Relaxed structures: LaBiRu2O6

One point defect at a time was put into LaBiRu2O6: O vacancy (5-fold site); Ru vacancy (site 2 of 2). The perfect cell has 30 atoms. Its lattice was held, and the atoms relaxed.

LaBiRu2O6 (R3), relaxed in r2SCAN:
{"group": "R3", "cell": {"a": 5.714, "c": 13.086}, "sites": [["Bi", "3a", 0, 0, 0.9837], ["La", "3a", 0, 0, 0.4717], ["O", "9b", 0.0798, 0.3366, 0.3], ["O", "9b", 0.0943, 0.7304, 0.7868], ["Ru", "3a", 0, 0, 0.2185], ["Ru", "3a", 0, 0, 0.7196]]}

LaBiRu2O6 (R3), relaxed in PBEsol:
{"group": "R3", "cell": {"a": 5.703, "c": 12.767}, "sites": [["Bi", "3a", 0, 0, 0.9766], ["La", "3a", 0, 0, 0.4713], ["O", "9b", 0.0829, 0.3415, 0.3], ["O", "9b", 0.0943, 0.7283, 0.7873], ["Ru", "3a", 0, 0, 0.2196], ["Ru", "3a", 0, 0, 0.7242]]}

A neutral O vacancy (5-fold site) in LaBiRu2O6 (R3), 30-atom cell, relaxed in r2SCAN:
29
Lattice="2.8572 4.9489 0 2.8572 -4.9489 0 0 0 -13.0864" pbc="T T T"
Ru 2.819 1.665 -12.39
O 1.025 1.149 -11.565
O 4.111 0.348 -11.51
O 3.327 3.331 -11.383
La 2.836 -1.649 -11.345
Ru 2.851 4.936 -10.303
O 2.379 -3.269 -9.227
O 1.663 -0.373 -9.177
O 4.553 -1.181 -9.119
Bi 2.86 1.647 -8.904
Ru 2.869 -1.617 -8.07
O 3.939 2.808 -7.22
La 5.687 -0.02 -7.105
O 3.317 0.222 -7.128
O 1.293 2.035 -7.123
Ru 2.917 1.779 -5.739
O 2.411 3.607 -5.052
Bi 2.438 -2.219 -4.715
O 1.815 0.626 -4.61
Ru 2.889 -4.854 -3.806
O 1.356 -1.426 -2.885
O 4.221 -0.396 -2.542
La 2.838 1.54 -2.461
O 3.354 -3.516 -2.305
Ru 2.924 -1.666 -1.567
O 2.353 0.032 -0.496
Bi 2.81 -4.848 -0.398
O 1.67 -2.863 -0.423
O 4.48 -2.02 -0.345

A neutral O vacancy (5-fold site) in LaBiRu2O6 (R3), 30-atom cell, relaxed in PBEsol:
29
Lattice="2.8516 4.9392 0 2.8516 -4.9392 0 0 0 -12.7672" pbc="T T T"
Ru 2.829 1.657 -12.058
O 1.036 1.164 -11.26
O 4.133 0.338 -11.241
La 2.836 -1.642 -11.081
O 3.333 3.37 -11.142
Ru 5.699 0.001 -10.026
O 2.349 -3.233 -9.001
O 1.67 -0.385 -8.955
O 4.506 -1.213 -8.921
Bi 2.837 1.652 -8.767
Ru 2.841 -1.61 -7.832
O 3.893 2.814 -7.054
La 5.655 -0.024 -6.918
O 3.314 0.218 -6.949
O 1.254 2.016 -6.938
Ru 2.908 1.761 -5.605
O 2.393 3.568 -4.901
Bi 2.468 -2.202 -4.642
O 1.831 0.585 -4.497
Ru 2.898 -4.844 -3.712
O 1.336 -1.409 -2.782
O 4.216 -0.369 -2.455
La 2.84 1.556 -2.399
O 3.353 -3.484 -2.264
Ru 2.92 -1.658 -1.54
O 2.366 0.016 -0.463
O 1.671 -2.855 -0.406
Bi 5.663 0.061 -0.393
O 4.494 -2.028 -0.347

A neutral Ru vacancy (site 2 of 2) in LaBiRu2O6 (R3), 30-atom cell, relaxed in r2SCAN:
29
Lattice="2.8572 4.9489 0 2.8572 -4.9489 0 0 0 -13.0864" pbc="T T T"
Ru 2.857 1.65 -12.422
La 2.857 -1.65 -11.321
O 3.939 0.475 -11.178
O 1.299 1.3 -11.178
O 3.334 3.174 -11.178
Ru 0 0 -10.253
Bi 2.857 1.65 -9.305
O 2.35 -3.231 -9.236
O 4.481 -1.299 -9.236
O 1.741 -0.419 -9.236
Ru 2.857 -1.65 -8.068
O 3.366 0.019 -7.112
O 1.191 2.025 -7.112
O 4.016 2.905 -7.112
La 0 0 -6.576
Ru 2.857 1.65 -6.048
O 1.833 0.432 -4.882
O 4.423 1.371 -4.882
O 2.315 3.145 -4.882
Bi 2.857 -1.65 -4.488
La 2.857 1.65 -2.86
O 3.278 -3.211 -2.57
O 1.294 -1.233 -2.57
O 3.999 -0.504 -2.57
Ru 2.857 -1.65 -1.373
Bi 0 0 -1.192
O 2.387 0.053 -0.42
O 4.475 2.04 -0.42
O 1.71 2.855 -0.42

A neutral Ru vacancy (site 2 of 2) in LaBiRu2O6 (R3), 30-atom cell, relaxed in PBEsol:
29
Lattice="2.8516 4.9392 0 2.8516 -4.9392 0 0 0 -12.7672" pbc="T T T"
Ru 2.852 1.646 -12.097
La 2.852 -1.646 -11.053
O 3.948 0.449 -10.925
O 1.267 1.296 -10.925
O 3.34 3.194 -10.925
Ru 0 0 -10.025
O 2.342 -3.235 -9.014
O 4.482 -1.294 -9.014
O 1.731 -0.411 -9.014
Bi 2.852 1.646 -9.001
Ru 2.852 -1.646 -7.874
O 3.373 0.039 -6.966
O 1.198 1.999 -6.966
O 3.983 2.902 -6.966
La 0 0 -6.412
Ru 2.852 1.646 -5.887
O 1.816 0.441 -4.753
O 4.413 1.352 -4.753
O 2.326 3.146 -4.753
Bi 2.852 -1.646 -4.386
La 2.852 1.646 -2.734
O 3.275 -3.203 -2.514
O 1.292 -1.234 -2.514
O 3.988 -0.502 -2.514
Ru 2.852 -1.646 -1.342
Bi 0 0 -1.104
O 2.369 0.07 -0.427
O 4.458 2.017 -0.427
O 1.728 2.852 -0.427
